Relaxed structures: TaNi3

A uniaxial stress strained TaNi3 along [001]. Positive strain is tensile. The atoms and the rest of the lattice relaxed, so that the only stress is the imposed one.

TaNi3 (Pmmn), relaxed in PBEsol (VASP):
{"group": "Pmmn", "origin": 2, "cell": {"a": 4.193, "b": 5.046, "c": 4.493}, "sites": [["Ni", "2b", 0.25, 0.75, 0.6815], ["Ni", "4e", 0.25, 0.0006, 0.1586], ["Ta", "2a", 0.25, 0.25, 0.6513]]}

TaNi3 (Pmmn), -1.2% uniaxial strain along [001], relaxed in PBEsol (VASP):
{"group": "Pmmn", "origin": 2, "cell": {"a": 4.209, "b": 5.066, "c": 4.439}, "sites": [["Ni", "2b", 0.25, 0.75, 0.6812], ["Ni", "4e", 0.25, 0, 0.1598], ["Ta", "2a", 0.25, 0.25, 0.653]]}

TaNi3 (Pmmn), -2.4% uniaxial strain along [001], relaxed in PBEsol (VASP):
{"group": "Pmmn", "origin": 2, "cell": {"a": 4.225, "b": 5.087, "c": 4.385}, "sites": [["Ni", "2b", 0.25, 0.75, 0.6811], ["Ni", "4e", 0.25, 0.5006, 0.1611], ["Ta", "2a", 0.25, 0.25, 0.6547]]}

TaNi3 (Pmmn), -3.6% uniaxial strain along [001], relaxed in PBEsol (VASP):
{"group": "Pmmn", "origin": 2, "cell": {"a": 4.24, "b": 5.111, "c": 4.331}, "sites": [["Ni", "2b", 0.25, 0.75, 0.6813], ["Ni", "4e", 0.25, 0.5013, 0.1626], ["Ta", "2a", 0.25, 0.25, 0.6565]]}

TaNi3 (Pmmn), -3.6% uniaxial strain along [001], other dimensions held, relaxed in PBEsol (VASP):
{"group": "Pmmn", "origin": 2, "cell": {"a": 4.193, "b": 5.046, "c": 4.331}, "sites": [["Ni", "2b", 0.25, 0.75, 0.6817], ["Ni", "4e", 0.25, 0.5009, 0.1615], ["Ta", "2a", 0.25, 0.25, 0.6555]]}
